Computed properties of RhPt6Ag3 (P3m1)

This crystal was modelled from RuCo6Ag3 (P3m1; itself made from Co by substitution) by replacing Co by Pt, then replacing Ru by Rh.

How was it computed?
Structure relaxed by r2SCAN in our DFT code. Relaxed separately: the hybrid HSE06 (our DFT code) and PBEsol (our DFT code).

Computing times, on virtual CPUs of a shared AMD EPYC server
Method | k-points | One run
r2SCAN (our DFT code) | 13×13×1 | 2.5 min on 1 CPU
r2SCAN (VASP) | 13×13×1 | not given
PBEsol (our DFT code) | 13×13×1 | 86 s on 1 CPU
r2SCAN (our DFT code, second run) | 13×13×1 | 1.7 min on 1 CPU
TM (VASP) | 13×13×1 | not given
HSE06 (our DFT code) | 12×12×1 | 3.4 min on 8 CPUs
HSE12 (our DFT code) | 12×12×1 | 4.1 min on 8 CPUs
PBEsol+DMFT (w2dynamics) | 14×14×2 | not given
One run is the wall time to compute the 10-atom cell from scratch, at fixed geometry with those k-points, plus any analysis of its bands, orbitals and charges, which differs between methods. DMFT's k-points and times are for primitive cells, which can have fewer atoms, and one run covers its bands and all the iterations of its loop.

r2SCAN tends to overstate a metal's moments. HSE06 tends to make a metal's bands too wide and its moments too large, so a GGA is often nearer to measurement. The density of states is a broadened average over interpolated bands, and can be 20% or more from the value at the Fermi level itself. The spins were started parallel, and another order may lie lower.

Where are the atoms?
{"space_group": "P3m1 (No. 156)", "abc_angstrom": [2.768, 2.768, 23.633], "angles": [90, 90, 120], "sites": [["Pt", "1c", 0.6667, 0.3333, 0.157], ["Pt", "1c", 0.6667, 0.3333, 0.3461], ["Pt", "1b", 0.3333, 0.6667, 0.4456], ["Pt", "1c", 0.6667, 0.3333, 0.5458], ["Pt", "1c", 0.6667, 0.3333, 0.749], ["Pt", "1b", 0.3333, 0.6667, 0.8504], ["Rh", "1b", 0.3333, 0.6667, 0.2523], ["Ag", "1b", 0.3333, 0.6667, 0.0546], ["Ag", "1b", 0.3333, 0.6667, 0.6475], ["Ag", "1c", 0.6667, 0.3333, 0.9517]]}

What does the calculation predict?
Method | Formation energy (eV/atom) | Spin moment per atom (μB) | Volume per atom (Å³) | Density of states at E_F (states/eV per atom)
r2SCAN | 0.014 | 0.22 | 15.68 | 0.88
HSE06 | n/a | 0.32 | n/a | 0.52
PBEsol | 0.032 | 0.03 | 15.29 | 1.10

It has no band gap in r2SCAN, and the states at the Fermi level are mainly Pt d. It has none in HSE06 or HSE12 either. Dynamical mean-field theory (PBEsol+DMFT in w2dynamics; U = 4.5 eV and J = 0.67 eV on Rh d) describes the paramagnet at 600 K. Such results depend on U and J. The paramagnet is a Fermi liquid. It has a mass enhancement of 1.1 and no large unscreened d moment.

What is known of its stability?
At 0 K, the machine-learned potential MACE-MPA-0 finds no imaginary vibration in a supercell of 40 atoms.